Relaxed structures: In2Ga2Se3Te

In In2Ga2Se3Te, one Se atom in 12 (site 1 of 3) was replaced by S, As or Sb. All runs used one cell of 32 atoms, in which the atoms and the lattice relaxed.

S substituting for Se (site 1 of 3) in In2Ga2Se3Te (P3m1), 1 in 12, relaxed in PBE+D3(BJ) (GPAW):
{"group": "P3m1", "cell": {"a": 7.937, "c": 16.33}, "sites": [["Ga", "1a", 0, 0, 0.5756], ["Ga", "1c", "2/3", "1/3", 0.0871], ["Ga", "3d", 0.1662, 0.3324, 0.0864], ["Ga", "3d", 0.5005, 0.0011, 0.5763], ["In", "1a", 0, 0, 0.4159], ["In", "1c", "2/3", "1/3", 0.9268], ["In", "3d", 0.1648, 0.3296, 0.9258], ["In", "3d", 0.5003, 0.0006, 0.4165], ["S", "1a", 0, 0, 0.8549], ["Se", "1a", 0, 0, 0.1542], ["Se", "1b", "1/3", "2/3", 0.3361], ["Se", "3d", 0.0006, 0.5003, 0.1534], ["Se", "3d", 0.3336, 0.1668, 0.3354], ["Se", "3d", 0.5001, 0.0003, 0.8457], ["Te", "1b", "1/3", "2/3", 0.657], ["Te", "3d", 0.3323, 0.1662, 0.6579]]}

As substituting for Se (site 1 of 3) in In2Ga2Se3Te (P3m1), 1 in 12, relaxed in PBE+D3(BJ) (GPAW):
{"group": "P3m1", "cell": {"a": 8.005, "c": 16.02}, "sites": [["As", "1a", 0, 0, 0.8349], ["Ga", "1a", 0, 0, 0.5788], ["Ga", "1c", "2/3", "1/3", 0.0881], ["Ga", "3d", 0.1664, 0.3328, 0.0857], ["Ga", "3d", 0.5006, 0.0011, 0.5799], ["In", "1a", 0, 0, 0.4159], ["In", "1c", "2/3", "1/3", 0.9244], ["In", "3d", 0.1582, 0.3163, 0.9213], ["In", "3d", 0.5004, 0.0007, 0.4166], ["Se", "1a", 0, 0, 0.1544], ["Se", "1b", "1/3", "2/3", 0.3364], ["Se", "3d", 0.0006, 0.5003, 0.1539], ["Se", "3d", 0.0017, 0.5008, 0.8475], ["Se", "3d", 0.3337, 0.1669, 0.3354], ["Te", "1b", "1/3", "2/3", 0.6608], ["Te", "3d", 0.3319, 0.166, 0.6619]]}

Sb substituting for Se (site 1 of 3) in In2Ga2Se3Te (P3m1), 1 in 12, spin-polarized, relaxed in PBE+D3(BJ) (GPAW):
{"group": "P3m1", "cell": {"a": 8.016, "c": 16.224}, "sites": [["Ga", "1a", 0, 0, 0.5758], ["Ga", "1c", "2/3", "1/3", 0.0893], ["Ga", "3d", 0.0015, 0.5007, 0.5762], ["Ga", "3d", 0.1669, 0.3339, 0.0888], ["In", "1a", 0, 0, 0.4149], ["In", "1c", "2/3", "1/3", 0.9272], ["In", "3d", 0.0004, 0.5002, 0.4149], ["In", "3d", 0.1616, 0.3233, 0.9269], ["Sb", "1a", 0, 0, 0.8269], ["Se", "1a", 0, 0, 0.1556], ["Se", "1b", "1/3", "2/3", 0.3351], ["Se", "3d", 0.0018, 0.5009, 0.8507], ["Se", "3d", 0.3336, 0.1668, 0.3356], ["Se", "3d", 0.5003, 0.0005, 0.1558], ["Te", "1b", "1/3", "2/3", 0.6583], ["Te", "3d", 0.3338, 0.1669, 0.6568]]}
